Relaxed structures: ScGa2AlO6

In ScGa2AlO6 at 3 GPa, every O atom was replaced by S or Se. Each began in the structure of ScGa2AlO6, and the atoms and the lattice relaxed at 3 GPa within its symmetry.

ScGa2AlS6 (Cm), at 3 GPa, relaxed in PBE (VASP):
{"group": "Cm", "cell": {"a": 12.336, "b": 3.618, "c": 9.743, "beta": 111.81}, "sites": [["Al", "2a", 0.16, 0, 0.8641], ["Ga", "2a", 0.1397, 0.5, 0.4106], ["Ga", "2a", 0.3644, 0, 0.5958], ["S", "2a", 0.0164, 0.5, 0.8042], ["S", "2a", 0.1633, 0, 0.5692], ["S", "2a", 0.1933, 0, 0.113], ["S", "2a", 0.2887, 0.5, 0.869], ["S", "2a", 0.3406, 0.5, 0.4343], ["S", "2a", 0.4947, 0, 0.1996], ["Sc", "2a", 0.339, 0.5, 0.1403]]}

ScGa2AlSe6 (Cm), at 3 GPa, relaxed in PBE (VASP):
{"group": "Cm", "cell": {"a": 12.888, "b": 3.778, "c": 10.425, "beta": 113.14}, "sites": [["Al", "2a", 0.3385, 0.5, 0.1304], ["Ga", "2a", 0.1343, 0.5, 0.4098], ["Ga", "2a", 0.3606, 0, 0.5894], ["Sc", "2a", 0.1625, 0, 0.8602], ["Se", "2a", 0.0049, 0.5, 0.8085], ["Se", "2a", 0.1576, 0, 0.5718], ["Se", "2a", 0.2063, 0, 0.1272], ["Se", "2a", 0.3107, 0.5, 0.8848], ["Se", "2a", 0.337, 0.5, 0.4295], ["Se", "2a", 0.4876, 0, 0.1883]]}
